Relaxed structures: Ga2B4As3Sb3

In Ga2B4As3Sb3, every B atom was replaced by Al or In. Each began in the structure of Ga2B4As3Sb3, and the atoms and the lattice relaxed within its symmetry.

Ga2B4As3Sb3 (P3m1), relaxed in PBEsol (VASP):
{"group": "P3m1", "cell": {"a": 3.742, "c": 18.528}, "sites": [["As", "1a", 0, 0, 0.9891], ["As", "1b", "1/3", "2/3", 0.6608], ["As", "1c", "2/3", "1/3", 0.807], ["B", "1a", 0, 0, 0.3865], ["B", "1b", "1/3", "2/3", 0.5493], ["B", "1c", "2/3", "1/3", 0.2239], ["B", "1c", "2/3", "1/3", 0.6954], ["Ga", "1a", 0, 0, 0.8583], ["Ga", "1b", "1/3", "2/3", 0.041], ["Sb", "1a", 0, 0, 0.5089], ["Sb", "1b", "1/3", "2/3", 0.1833], ["Sb", "1c", "2/3", "1/3", 0.3464]]}

Ga2B4As3Sb3 (P3m1), relaxed in r2SCAN+rVV10 (VASP):
{"group": "P3m1", "cell": {"a": 3.748, "c": 18.532}, "sites": [["As", "1a", 0, 0, 0.989], ["As", "1b", "1/3", "2/3", 0.6612], ["As", "1c", "2/3", "1/3", 0.8079], ["B", "1a", 0, 0, 0.3863], ["B", "1b", "1/3", "2/3", 0.5497], ["B", "1c", "2/3", "1/3", 0.2233], ["B", "1c", "2/3", "1/3", 0.6962], ["Ga", "1a", 0, 0, 0.8585], ["Ga", "1b", "1/3", "2/3", 0.0402], ["Sb", "1a", 0, 0, 0.5091], ["Sb", "1b", "1/3", "2/3", 0.1825], ["Sb", "1c", "2/3", "1/3", 0.3461]]}

Ga2B4As3Sb3 (P3m1), relaxed in HSE06 (VASP):
{"group": "P3m1", "cell": {"a": 3.743, "c": 18.541}, "sites": [["As", "1a", 0, 0, 0.9892], ["As", "1b", "1/3", "2/3", 0.6605], ["As", "1c", "2/3", "1/3", 0.8069], ["B", "1a", 0, 0, 0.3865], ["B", "1b", "1/3", "2/3", 0.5491], ["B", "1c", "2/3", "1/3", 0.2242], ["B", "1c", "2/3", "1/3", 0.6953], ["Ga", "1a", 0, 0, 0.8581], ["Ga", "1b", "1/3", "2/3", 0.041], ["Sb", "1a", 0, 0, 0.5088], ["Sb", "1b", "1/3", "2/3", 0.1837], ["Sb", "1c", "2/3", "1/3", 0.3466]]}

Ga2Al4As3Sb3 (P3m1), relaxed in PBEsol (VASP):
{"group": "P3m1", "cell": {"a": 4.189, "c": 20.547}, "sites": [["Al", "1a", 0, 0, 0.3806], ["Al", "1b", "1/3", "2/3", 0.5583], ["Al", "1c", "2/3", "1/3", 0.2027], ["Al", "1c", "2/3", "1/3", 0.714], ["As", "1a", 0, 0, 0.9899], ["As", "1b", "1/3", "2/3", 0.6782], ["As", "1c", "2/3", "1/3", 0.8338], ["Ga", "1a", 0, 0, 0.8703], ["Ga", "1b", "1/3", "2/3", 0.0257], ["Sb", "1a", 0, 0, 0.5097], ["Sb", "1b", "1/3", "2/3", 0.1547], ["Sb", "1c", "2/3", "1/3", 0.3321]]}

Ga2Al4As3Sb3 (P3m1), relaxed in r2SCAN+rVV10 (VASP):
{"group": "P3m1", "cell": {"a": 4.184, "c": 20.512}, "sites": [["Al", "1a", 0, 0, 0.3804], ["Al", "1b", "1/3", "2/3", 0.5581], ["Al", "1c", "2/3", "1/3", 0.2029], ["Al", "1c", "2/3", "1/3", 0.7138], ["As", "1a", 0, 0, 0.9897], ["As", "1b", "1/3", "2/3", 0.6779], ["As", "1c", "2/3", "1/3", 0.8334], ["Ga", "1a", 0, 0, 0.8701], ["Ga", "1b", "1/3", "2/3", 0.0263], ["Sb", "1a", 0, 0, 0.5098], ["Sb", "1b", "1/3", "2/3", 0.1552], ["Sb", "1c", "2/3", "1/3", 0.3324]]}

Ga2Al4As3Sb3 (P3m1), relaxed in HSE06 (VASP):
{"group": "P3m1", "cell": {"a": 4.191, "c": 20.56}, "sites": [["Al", "1a", 0, 0, 0.3804], ["Al", "1b", "1/3", "2/3", 0.5575], ["Al", "1c", "2/3", "1/3", 0.2033], ["Al", "1c", "2/3", "1/3", 0.7134], ["As", "1a", 0, 0, 0.9899], ["As", "1b", "1/3", "2/3", 0.6773], ["As", "1c", "2/3", "1/3", 0.833], ["Ga", "1a", 0, 0, 0.8701], ["Ga", "1b", "1/3", "2/3", 0.0268], ["Sb", "1a", 0, 0, 0.5096], ["Sb", "1b", "1/3", "2/3", 0.1559], ["Sb", "1c", "2/3", "1/3", 0.3327]]}

Ga2In4As3Sb3 (P3m1), relaxed in r2SCAN (VASP):
{"group": "P3m1", "cell": {"a": 4.387, "c": 21.594}, "sites": [["As", "1a", 0, 0, 0.9904], ["As", "1b", "1/3", "2/3", 0.6817], ["As", "1c", "2/3", "1/3", 0.8443], ["Ga", "1a", 0, 0, 0.876], ["Ga", "1b", "1/3", "2/3", 0.0218], ["In", "1a", 0, 0, 0.3781], ["In", "1b", "1/3", "2/3", 0.56], ["In", "1c", "2/3", "1/3", 0.196], ["In", "1c", "2/3", "1/3", 0.7217], ["Sb", "1a", 0, 0, 0.5082], ["Sb", "1b", "1/3", "2/3", 0.1452], ["Sb", "1c", "2/3", "1/3", 0.3266]]}

Ga2In4As3Sb3 (P3m1), relaxed in PBEsol (VASP):
{"group": "P3m1", "cell": {"a": 4.364, "c": 21.484}, "sites": [["As", "1a", 0, 0, 0.9905], ["As", "1b", "1/3", "2/3", 0.6818], ["As", "1c", "2/3", "1/3", 0.8445], ["Ga", "1a", 0, 0, 0.8757], ["Ga", "1b", "1/3", "2/3", 0.0216], ["In", "1a", 0, 0, 0.3782], ["In", "1b", "1/3", "2/3", 0.5599], ["In", "1c", "2/3", "1/3", 0.1962], ["In", "1c", "2/3", "1/3", 0.7216], ["Sb", "1a", 0, 0, 0.5081], ["Sb", "1b", "1/3", "2/3", 0.1452], ["Sb", "1c", "2/3", "1/3", 0.3265]]}
